Relaxed structures: SiO2

Biaxial strain was applied to SiO2 in the (10-10) plane. Positive strain is tensile. The atoms and the rest of the lattice relaxed, so that the only stress is the imposed one.

SiO2 (P63/mmc), -1.6% biaxial strain in the (10-10) plane, relaxed in r2SCAN (VASP):
{"group": "Cmcm", "cell": {"a": 5.152, "b": 9.21, "c": 8.405}, "sites": [["O", "4b", 0, 0.5, 0], ["O", "4c", 0, 0.3375, 0.75], ["O", "8d", 0.25, 0.25, 0], ["Si", "8f", 0, 0.3354, 0.561]]}

SiO2 (P63/mmc), -1.6% biaxial strain in the (10-10) plane, relaxed in PBE (GPAW):
{"group": "Cmcm", "cell": {"a": 5.221, "b": 9.337, "c": 8.521}, "sites": [["O", "4b", 0, 0.5, 0], ["O", "4c", 0, 0.3377, 0.75], ["O", "8d", 0.25, 0.25, 0], ["Si", "8f", 0, 0.3354, 0.561]]}

SiO2 (P63/mmc), -0.8% biaxial strain in the (10-10) plane, relaxed in r2SCAN (VASP):
{"group": "Cmcm", "cell": {"a": 5.194, "b": 9.139, "c": 8.473}, "sites": [["O", "4b", 0, 0.5, 0], ["O", "4c", 0, 0.3354, 0.75], ["O", "8d", 0.25, 0.25, 0], ["Si", "8f", 0, 0.3344, 0.5617]]}

SiO2 (P63/mmc), -0.8% biaxial strain in the (10-10) plane, relaxed in PBE (GPAW):
{"group": "Cmcm", "cell": {"a": 5.263, "b": 9.263, "c": 8.591}, "sites": [["O", "4b", 0, 0.5, 0], ["O", "4c", 0, 0.3355, 0.75], ["O", "8d", 0.25, 0.25, 0], ["Si", "8f", 0, 0.3344, 0.5618]]}

SiO2 (P63/mmc), +0.8% biaxial strain in the (10-10) plane, relaxed in r2SCAN (VASP):
{"group": "Cmcm", "cell": {"a": 5.278, "b": 9.0, "c": 8.61}, "sites": [["O", "4b", 0, 0.5, 0], ["O", "4c", 0, 0.3314, 0.75], ["O", "8d", 0.25, 0.25, 0], ["Si", "8f", 0, 0.3323, 0.563]]}

SiO2 (P63/mmc), +0.8% biaxial strain in the (10-10) plane, relaxed in PBE (GPAW):
{"group": "Cmcm", "cell": {"a": 5.348, "b": 9.119, "c": 8.729}, "sites": [["O", "4b", 0, 0.5, 0], ["O", "4c", 0, 0.3313, 0.75], ["O", "8d", 0.25, 0.25, 0], ["Si", "8f", 0, 0.3323, 0.5631]]}

SiO2 (P63/mmc), +1.6% biaxial strain in the (10-10) plane, relaxed in r2SCAN (VASP):
{"group": "Cmcm", "cell": {"a": 5.32, "b": 8.933, "c": 8.678}, "sites": [["O", "4b", 0, 0.5, 0], ["O", "4c", 0, 0.3295, 0.75], ["O", "8d", 0.25, 0.25, 0], ["Si", "8f", 0, 0.3313, 0.5636]]}

SiO2 (P63/mmc), +1.6% biaxial strain in the (10-10) plane, relaxed in PBE (GPAW):
{"group": "Cmcm", "cell": {"a": 5.391, "b": 9.05, "c": 8.798}, "sites": [["O", "4b", 0, 0.5, 0], ["O", "4c", 0, 0.3293, 0.75], ["O", "8d", 0.25, 0.25, 0], ["Si", "8f", 0, 0.3313, 0.5637]]}

SiO2 (P63/mmc), +1.6% biaxial strain in the (10-10) plane, other dimensions held, relaxed in r2SCAN (VASP):
{"group": "Cmcm", "cell": {"a": 5.32, "b": 9.069, "c": 8.678}, "sites": [["O", "4b", 0, 0.5, 0], ["O", "4c", 0, 0.3315, 0.75], ["O", "8d", 0.25, 0.25, 0], ["Si", "8f", 0, 0.3323, 0.563]]}

SiO2 (P63/mmc), +1.6% biaxial strain in the (10-10) plane, other dimensions held, relaxed in PBE (GPAW):
{"group": "Cmcm", "cell": {"a": 5.391, "b": 9.19, "c": 8.798}, "sites": [["O", "4b", 0, 0.5, 0], ["O", "4c", 0, 0.3314, 0.75], ["O", "8d", 0.25, 0.25, 0], ["Si", "8f", 0, 0.3323, 0.5631]]}
